Relaxed structures: ZrTiO4

One point defect at a time was put into ZrTiO4: O vacancy (next to 1 Ti and 2 Zr); Ti vacancy; Zr vacancy. The perfect cell has 36 atoms. Its lattice was held, and the atoms relaxed.

A neutral O vacancy (next to 1 Ti and 2 Zr) in ZrTiO4 (P2/c), 36-atom cell, relaxed in PBEsol:
35
Lattice="5.4728 5.4902 0.0266 2.7122 -5.4902 -5.0756 -2.7605 5.4902 -5.1022" pbc="T T T"
O 3.298 2.108 -9.371
Zr 4.759 6.231 -8.921
Ti 2.02 3.418 -8.826
O 3.375 4.786 -8.46
O 0.621 2.098 -8.334
O 2.006 -2.152 -6.853
O 2.009 3.392 -6.868
O 4.767 0.755 -6.769
Zr 3.385 4.777 -6.35
Zr 3.398 -0.748 -6.347
Ti 0.678 2.086 -6.32
Ti 6.123 2.077 -6.332
O 1.917 0.667 -5.913
O 7.447 0.719 -5.917
O -0.75 3.26 -5.868
O 4.847 3.456 -5.864
O 2.047 6.285 -5.921
O 0.601 2.084 -4.277
O 6.071 2.11 -4.308
O -1.994 4.789 -4.272
O 3.467 -0.739 -4.228
O 3.481 4.812 -4.249
Zr 2.044 0.713 -3.801
Ti -0.708 3.395 -3.811
Ti 4.773 3.433 -3.806
Zr 2.023 6.227 -3.807
O 0.653 -0.76 -3.374
O 0.647 4.737 -3.382
O 3.425 2.146 -3.322
O 3.4 7.646 -3.3
O 4.714 3.396 -1.759
O 2.126 0.691 -1.698
Zr 0.686 -0.747 -1.27
Ti 3.402 2.1 -1.268
O 2.084 3.353 -0.778

A neutral Ti vacancy in ZrTiO4 (P2/c), 36-atom cell, spin-polarized, relaxed in PBEsol:
35
Lattice="5.4728 5.4902 0.0266 2.7122 -5.4902 -5.0756 -2.7605 5.4902 -5.1022" pbc="T T T"
O 0.707 -0.555 -9.265
Ti 2.155 3.541 -9.023
Zr 4.874 6.39 -8.704
O 0.677 2.47 -8.604
O 3.327 4.952 -8.502
O 2.222 3.119 -7.181
O 4.777 0.722 -6.821
O 1.822 -2.033 -6.681
O 4.912 5.917 -6.741
Zr 3.41 -0.783 -6.413
Zr 3.364 4.655 -6.407
Ti 6.094 2.02 -6.25
O 1.973 6.136 -5.98
O 1.693 0.32 -5.883
O 7.435 0.758 -5.801
O 4.685 3.225 -5.795
O -0.879 3.291 -5.688
O 3.618 -0.497 -4.359
O 0.804 7.737 -4.447
O 3.434 4.766 -4.271
O 6.117 2.185 -4.204
Ti -0.784 3.452 -3.929
Zr 2.071 6.233 -3.855
Zr 1.985 0.695 -3.833
Ti 4.747 3.43 -3.772
O 0.702 2.268 -3.7
O 0.55 -0.682 -3.35
O 0.615 4.802 -3.438
O 3.364 2.156 -3.34
O 3.504 7.584 -3.255
O 4.736 3.345 -1.766
O 2.169 0.586 -1.72
Ti 3.433 2.009 -1.308
Zr 0.657 -0.725 -1.202
O 2.018 3.259 -0.874

A neutral Zr vacancy in ZrTiO4 (P2/c), 36-atom cell, spin-polarized, relaxed in PBEsol:
35
Lattice="5.4728 5.4902 0.0266 2.7122 -5.4902 -5.0756 -2.7605 5.4902 -5.1022" pbc="T T T"
O 0.831 -0.691 -9.085
O 3.174 1.948 -9.135
Zr 4.86 6.151 -9.06
Ti 1.976 3.502 -8.788
O 3.364 4.806 -8.514
O 0.611 2.208 -8.416
O 4.796 6.305 -6.85
O 2.025 3.422 -6.85
O 2.106 -2.102 -6.734
O 4.793 0.811 -6.708
Ti 0.707 2.019 -6.436
Ti 6.303 1.993 -6.361
Zr 3.386 4.92 -6.42
Zr 3.438 -0.649 -6.246
O 4.924 3.591 -6.063
O 1.947 0.714 -5.833
O 2.04 6.436 -5.845
O 4.932 -1.976 -5.684
O -0.437 3.23 -5.579
O 6.06 2.06 -4.372
O 3.398 4.753 -4.35
O 0.69 2.155 -4.235
Ti 4.918 3.513 -4.234
O 3.402 -0.662 -4.108
Zr 1.775 0.548 -3.663
O 3.44 2.163 -3.696
Ti -0.697 3.541 -3.658
Zr 2.119 6.213 -3.713
O 0.502 -0.854 -3.397
O 3.54 7.58 -3.268
O 0.784 4.729 -3.245
O 3.919 2.716 -2.579
O 2.095 0.836 -1.679
O 4.784 6.235 -0.888
Ti 3.167 1.897 -0.837
